Relaxed structures: Li9P2N

Biaxial strain was applied to Li9P2N in the (10-10) plane. Positive strain is tensile. Indices refer to the conventional cell of the ordered crystal (R-3m). The atoms and the rest of the lattice relaxed, so that the only stress is the imposed one.

Li9P2N (R-3m), -3% biaxial strain in the (10-10) plane, relaxed in PBEsol (Quantum ESPRESSO):
{"group": "C2/m", "cell": {"a": 9.524, "b": 6.92, "c": 5.981, "beta": 110.37}, "sites": [["Li", "2d", 0, 0.5, 0.5], ["Li", "4g", 0, 0.31, 0], ["Li", "4i", 0.146, 0, 0.86], ["Li", "8j", 0.1561, 0.1573, 0.3155], ["N", "2a", 0, 0, 0], ["P", "4i", 0.1771, 0.5, 0.3222]]}

Li9P2N (R-3m), -1.5% biaxial strain in the (10-10) plane, relaxed in PBEsol (Quantum ESPRESSO):
{"group": "C2/m", "cell": {"a": 9.648, "b": 7.027, "c": 6.014, "beta": 111.25}, "sites": [["Li", "2d", 0, 0.5, 0.5], ["Li", "4g", 0, 0.3115, 0], ["Li", "4i", 0.1444, 0, 0.8581], ["Li", "8j", 0.1566, 0.1572, 0.3146], ["N", "2a", 0, 0, 0], ["P", "4i", 0.1771, 0.5, 0.3224]]}

Li9P2N (R-3m), +1.5% biaxial strain in the (10-10) plane, relaxed in PBEsol (Quantum ESPRESSO):
{"group": "C2/m", "cell": {"a": 9.888, "b": 7.241, "c": 6.085, "beta": 113.05}, "sites": [["Li", "2d", 0, 0.5, 0.5], ["Li", "4g", 0, 0.3164, 0], ["Li", "4i", 0.1418, 0, 0.8562], ["Li", "8j", 0.1567, 0.1562, 0.3124], ["N", "2a", 0, 0, 0], ["P", "4i", 0.1775, 0.5, 0.3234]]}

Li9P2N (R-3m), +3% biaxial strain in the (10-10) plane, relaxed in PBEsol (Quantum ESPRESSO):
{"group": "C2/m", "cell": {"a": 10.004, "b": 7.348, "c": 6.123, "beta": 113.96}, "sites": [["Li", "2d", 0, 0.5, 0.5], ["Li", "4g", 0, 0.3199, 0], ["Li", "4i", 0.1407, 0, 0.8558], ["Li", "8j", 0.1563, 0.1554, 0.3109], ["N", "2a", 0, 0, 0], ["P", "4i", 0.1779, 0.5, 0.3242]]}

Li9P2N (R-3m), +3% biaxial strain in the (10-10) plane, other dimensions held, relaxed in PBEsol (Quantum ESPRESSO):
{"group": "C2/m", "cell": {"a": 10.011, "b": 7.348, "c": 6.147, "beta": 113.63}, "sites": [["Li", "2d", 0, 0.5, 0.5], ["Li", "4g", 0, 0.3192, 0], ["Li", "4i", 0.1409, 0, 0.8565], ["Li", "8j", 0.1565, 0.1558, 0.3117], ["N", "2a", 0, 0, 0], ["P", "4i", 0.1777, 0.5, 0.3241]]}
